Relaxed structures: Ru2IrNiSi8

In Ru2IrNiSi8, a fraction x of the Ru atoms was replaced by Pd. Every composition used one cell of 12 atoms with 2 of these sites, and the atoms and the lattice relaxed.

PdRuIrNiSi8 (P2/m), relaxed in PBEsol (VASP):
{"group": "P2/m", "cell": {"a": 6.903, "b": 3.918, "c": 6.976, "beta": 110.75}, "sites": [["Ir", "1e", 0.5, 0.5, 0], ["Ni", "1a", 0, 0, 0], ["Pd", "1f", 0, 0.5, 0.5], ["Ru", "1g", 0.5, 0, 0.5], ["Si", "2m", 0.1264, 0, 0.3597], ["Si", "2m", 0.3674, 0, 0.1268], ["Si", "2n", 0.1196, 0.5, 0.8835], ["Si", "2n", 0.3832, 0.5, 0.6269]]}

Pd2IrNiSi8 (P2/m), relaxed in PBEsol (VASP):
{"group": "P2/m", "cell": {"a": 6.823, "b": 4.019, "c": 6.861, "beta": 107.92}, "sites": [["Ir", "1e", 0.5, 0.5, 0], ["Ni", "1a", 0, 0, 0], ["Pd", "1f", 0, 0.5, 0.5], ["Pd", "1g", 0.5, 0, 0.5], ["Si", "2m", 0.1193, 0, 0.3577], ["Si", "2m", 0.3634, 0, 0.1171], ["Si", "2n", 0.1208, 0.5, 0.8846], ["Si", "2n", 0.3778, 0.5, 0.629]]}
